Zr2TiS3Se3 (P3m1)

This crystal was built from Hf2TiS3Se3 (P3m1; itself made from HfSe2 by substitution) by replacing Hf by Zr.

We optimised the atoms and lattice with plane-wave PBE+D3(BJ) in GPAW, keeping the symmetry. We then ran the hybrid PBE0 (VASP) and rSCAN (GPAW) on the result. For comparison we relaxed it with the machine-learned potential MACE-MPA-0+D3(BJ).

Computing times, on virtual CPUs of a shared server
Method | k-points | One run
PBE+D3(BJ) (GPAW) | 8×8×2 | 2.1 min on 2 CPUs
rSCAN (GPAW) | 8×8×2 | 6.8 min on 2 CPUs
PBE0 (VASP) | 4×4×1 | not given
MACE-MPA-0+D3(BJ) | n/a | under 1 s on 1 CPU
One run is the wall time to compute the 9-atom cell from scratch, at fixed geometry with those k-points, plus any analysis of its bands, orbitals and charges, which differs between methods.

The formation energy's elemental references include the S8 molecule.

Property | Method and value
Band gap (eV) | PBE+D3(BJ) gives 0.02, PBE0 gives 1.33, rSCAN gives 0.24
Formation energy (eV/atom) | PBE+D3(BJ) gives −1.419, MACE-MPA-0+D3(BJ) gives −1.411
Volume per atom (Å³) | PBE+D3(BJ) gives 21.76, MACE-MPA-0+D3(BJ) gives 22.07
Bulk modulus (GPa) | MACE-MPA-0+D3(BJ) gives 41

At 0 K, MACE-MPA-0+D3(BJ) finds no imaginary vibration in a supercell of 36 atoms.

The crystal is trigonal (P3m1). Its primitive cell in POSCAR format:
Zr2TiS3Se3
1.0
1.8046 -3.1256 0
-3.6091 0 0
0 0 -17.3609
S Ti Se Zr
3 1 3 2
Direct
0.3333 0.6667 0.586
0.6667 0.3333 0.0883
0.3333 0.6667 0.2474
0 0 0.6589
0.6667 0.3333 0.7483
0.3333 0.6667 0.9088
0.6667 0.3333 0.4268
0 0 0.0053
0 0 0.3303

Zr has 3 S at 2.53 and 3 Se at 2.67 Å; Ti has 3 S at 2.44 and 3 Se at 2.60 Å.